RbKN6 (I422)

RbKN6 was built from KN3 (I4/mcm) by replacing 50% of the K by Rb in an ordered pattern.

VASP relaxed the cell in HSE06, with PBE PAW potentials (N, K_sv, Rb_sv), a 520 eV cutoff, Gaussian smearing of 0.02 eV, 25% exact exchange screened at 0.2 1/Å, and energies, forces and stresses corrected to twice the k-points along each axis by r2SCAN's change. That geometry also served for G0W0@r2SCAN (VASP). A copy was also relaxed with r2SCAN (VASP).

Computing times, on virtual CPUs of a shared AMD EPYC server
Method | k-points | One run
HSE06 (VASP) | 3×3×3 | not given
r2SCAN (VASP) | 6×6×6 | not given
rSCAN (Quantum ESPRESSO) | 6×6×6 | 4.4 min on 6 CPUs
v2-sregTM (VASP) | 6×6×6 | not given
HSEsol (VASP) | 3×3×3 | not given
G0W0@r2SCAN (VASP) | 4×4×4 | not given
evGW0@r2SCAN (VASP) | 4×4×4 | not given
G0W0+BSE (VASP) | 6×6×6 | not given
One run is the wall time to compute the 8-atom cell from scratch, at fixed geometry with those k-points, plus any analysis of its bands, orbitals and charges, which differs between methods. Semilocal runs correct the energies, forces and stresses of HSE06 (VASP) and HSEsol (VASP) for a coarse k-mesh, and a single run's time leaves them out. The time of a method with +BSE in its name includes its semilocal bands and screening, but not the run whose gap it borrows.

The G0W0@r2SCAN gap is rough, as its basis and k-mesh aren't fully converged. The HSE06 k-mesh is coarse, which can put its gap about 0.05 eV off.

Property | HSE06 | G0W0@r2SCAN | r2SCAN
Band gap (eV) | 5.51 | 7.28 | 4.68
Formation energy (eV/atom) | −0.097 | n/a | −0.228
Volume per atom (Å³) | 18.23 | n/a | 17.49
Bulk modulus (GPa) | 19 | n/a | 23
Harmonic-mean electron mass (m_e) | n/a | n/a | 1.178
Harmonic-mean hole mass (m_e) | n/a | n/a | 1.71

In HSE06 the gap is direct. The self-consistent evGW0@r2SCAN in the program VASP gives a band gap of 7.32 eV. Local-orbital LDA in the program SIESTA disagrees on the formation energy, giving −0.638 eV/atom. Excitons were added by the Bethe-Salpeter equation (G0W0+BSE, in VASP), on PBEsol bands moved rigidly to the gap of G0W0@r2SCAN. In tests, such excitons' binding energies lay up to 35% above those of published calculations. The ions are held still. In a polar crystal their screening weakens the real binding, at times severalfold if it is well under 1 eV. The equation's k-mesh and limited bands can put its refractive index 5% off, or 10% near the absorption edge. Too narrow a borrowed gap puts the excitons too low by as much, and an index too high. In G0W0+BSE, the lowest direct exciton's binding energy is 3.11 eV, the lowest bright exciton's energy is 6.53 eV and the mean refractive index at 589 nm is 1.60. The binding energy counts from the smallest direct gap, and that exciton is dark or weak.

At 0 K, PBEsol in the program VASP finds no imaginary vibration at the zone centre. Its HSE06 energy of mixing from KN3 and RbN3 in the I4/mcm structure is +4 meV/atom.

The crystal is tetragonal, I422 (No. 97), with a = 6.273 Å, c = 7.414 Å. Its sites are N 4d (0, 1/2, 1/4), 8j (0.368, 0.132, 1/4); Rb 2a (0, 0, 0); K 2b (0, 0, 1/2).